Computed properties of Ba4S3O (Pm-3m)

Ba4S3O was modelled from BaS (Fm-3m) by replacing 25% of the S by O in an ordered pattern.

The geometry is from PBEsol (VASP, 520 eV cutoff) under symmetry constraints. Single-point runs followed with the hybrid HSE06@PBE (GPAW). Values from the machine-learned potential PET-OMAD-S and LDA (ABINIT) follow a separate relaxation.

Computing times, on virtual CPUs of a shared server
Method | k-points | One run
PBEsol (VASP) | 4×4×4 | not given
LDA (ABINIT) | 4×4×4 | 2.5 min on 8 CPUs
HSE06@PBE (GPAW) | 2×2×2 | not given
PET-OMAD-S | n/a | 1.4 s on 1 CPU
One run is the wall time to compute the 8-atom cell from scratch, at fixed geometry with those k-points, plus any analysis of its bands, orbitals and charges, which differs between methods.

A machine-learned potential finds that this structure, once disturbed, distorts and gains at least 74 meV per atom. The formation energy's elemental references include the S8 molecule.

The crystal is cubic, Pm-3m (No. 221), with a = 6.180 Å. Its sites are O 1b (1/2, 1/2, 1/2); S 3d (0, 0, 1/2); Ba 1a (0, 0, 0), 3c (0, 1/2, 1/2).

Property | PBEsol | HSE06@PBE | PET-OMAD-S | LDA
Band gap (eV) | 1.46 | 2.85 | n/a | 1.41
Formation energy (eV/atom) | −2.132 | n/a | n/a | −2.222
Volume per atom (Å³) | 29.50 | n/a | 29.71 | 28.86
Bulk modulus (GPa) | 50 | n/a | 49 | 54
Harmonic-mean electron mass (m_e) | 0.436 | n/a | n/a | 0.406
Harmonic-mean hole mass (m_e) | 1.20 | n/a | n/a | 1.11
Long-wavelength refractive index | 2.23 | n/a | n/a | n/a
Shear modulus (GPa) | 28 | n/a | 27 | 30
Debye temperature from elasticity (K) | 263 | n/a | 258 | 272

In PBEsol the gap is direct in this ordered cell; the valence edge is mainly O p; the conduction edge is mainly Ba d.

At 0 K, PBEsol finds it unstable, with imaginary vibration at the zone centre (down to 151i cm⁻¹).